Tetragonal Mg2ScPb from first principles

Mg2ScPb was built from Mg2ScSn (P4/mmm) by replacing Sn by Pb.

The geometry is from r2SCAN (our DFT code, 500 eV cutoff) under symmetry constraints. Single-point runs followed with RPA@r2SCAN (VASP). Values from the hybrid HSE06 (our DFT code) and PBEsol (our DFT code) follow a separate relaxation.

Computing times, on virtual CPUs of a shared AMD EPYC server
Method | k-points | One run
r2SCAN (our DFT code) | 8×8×8 | 25 s on 1 CPU
r2SCAN (VASP) | 8×8×8 | not given
PBEsol (our DFT code) | 8×8×8 | 17 s on 1 CPU
MVS (VASP) | 8×8×8 | not given
r2SCAN+SOC (our DFT code) | 8×8×8 | 42 s on 1 CPU
HSE06 (our DFT code) | 7×7×7 | 45 s on 2 CPUs
RPA@r2SCAN (VASP) | n/a | not given
One run is the wall time to compute the 4-atom cell from scratch, at fixed geometry with those k-points, plus any analysis of its bands, orbitals and charges, which differs between methods. The RPA's time for a cell covers about twenty starts of its program, on the primitive cell and several k-meshes, which count as one run.

The RPA's numerical error is about 5 meV per atom in a crystal with a clear gap and 15 in one without, or at times three times that, so it doesn't resolve smaller differences. HSE06 tends to make a metal's bands too wide and its moments too large, so a GGA is often nearer to measurement. The density of states is a broadened average over interpolated bands, and can be 20% or more from the value at the Fermi level itself.

Formation energy (eV/atom): r2SCAN gives −0.317, HSE06 gives −0.304, PBEsol gives −0.290, RPA@r2SCAN gives −0.282
Volume per atom (Å³): r2SCAN gives 22.51, HSE06 gives 22.53, PBEsol gives 22.11
Bulk modulus (GPa): HSE06 gives 54, PBEsol gives 54
Density of states at E_F (states/eV per atom): r2SCAN gives 0.37, HSE06 gives 0.31, PBEsol gives 0.41
Shear modulus (GPa): HSE06 gives 40, PBEsol gives 39
Debye temperature from elasticity (K): HSE06 gives 311, PBEsol gives 306
Highest phonon at Γ (cm⁻¹): r2SCAN gives 259, HSE06 gives 256, PBEsol gives 254

It has no band gap in r2SCAN, and the states at the Fermi level are mainly Sc d. It has none in HSE06 either.

At 0 K, r2SCAN finds no imaginary vibration at the zone centre.

data_Mg2ScPb
_symmetry_space_group_name_H-M 'P4/mmm'
_symmetry_Int_Tables_number 123
_cell_length_a 4.415
_cell_length_b 4.415
_cell_length_c 4.619
_cell_angle_alpha 90
_cell_angle_beta 90
_cell_angle_gamma 90
loop_
_atom_site_label
_atom_site_fract_x
_atom_site_fract_y
_atom_site_fract_z
Mg1 0 0.5 0.5
Sc1 0 0 0
Pb1 0.5 0.5 0